Relaxed structures: Ti2Si3C5

The amount of P in Ti2Si3C5 was varied, by putting it in place of one Si atom (site 2 of 3) in cells of 30 and 20 atoms. In each cell the atoms and the lattice relaxed.

P substituting for Si (site 2 of 3) in Ti2Si3C5 (R3m), 11.1% P, spin-polarized, relaxed in PBE (VASP):
30
Lattice="4.7322 2.7321 0.0003 -4.7322 2.7321 -0.0002 -1.5768 -0.9104 13.3185" pbc="T T T"
C -1.51 2.771 0.254
C 1.511 2.771 0.254
C 0.001 5.388 0.254
Si -1.577 0.911 0.825
Si 1.578 0.911 0.825
P 0 3.643 0.825
C -1.577 0.911 2.738
C 1.578 0.911 2.739
C 0 3.643 2.694
Si 0 0.011 3.347
Si -1.586 2.727 3.347
Si 1.587 2.727 3.347
C -4.732 2.727 5.24
C -1.572 2.735 5.24
C 1.573 2.735 5.24
Si -3.154 1.822 5.874
Si 0.001 1.82 5.874
Si 3.154 1.822 5.874
C -3.155 1.821 7.753
C 0.002 1.82 7.753
C 3.154 1.824 7.753
Ti -1.577 0.911 8.581
Ti 1.578 0.911 8.581
Ti 0 3.643 8.58
C -1.578 0.9 10.626
C 1.568 0.916 10.626
C 0.009 3.648 10.625
Ti -3.141 1.83 11.38
Ti -0.015 1.83 11.381
Ti -1.577 4.537 11.381

P substituting for Si (site 2 of 3) in Ti2Si3C5 (R3m), 16.7% P, spin-polarized, relaxed in PBE (VASP):
20
Lattice="-3.1564 0 0 1.5782 2.7336 0 1.5782 -0.9112 -26.5769" pbc="T T T"
C 0 1.822 -26.236
P 0 0 -25.695
C 0 0 -23.856
Si 0 1.822 -23.205
C 0 1.822 -21.338
Si 1.578 0.911 -20.681
C 1.578 0.911 -18.825
Ti 0 0 -17.99
C 0 0 -15.968
Ti 1.578 0.911 -15.191
C -1.578 0.911 -13.107
Si 0 1.822 -12.52
C 0 1.822 -10.595
Si -1.578 0.911 -9.99
C -1.578 0.911 -8.084
Si 0 0 -7.462
C 0 0 -5.571
Ti 0 1.822 -4.748
C 0 1.822 -2.69
Ti 0 0 -1.949
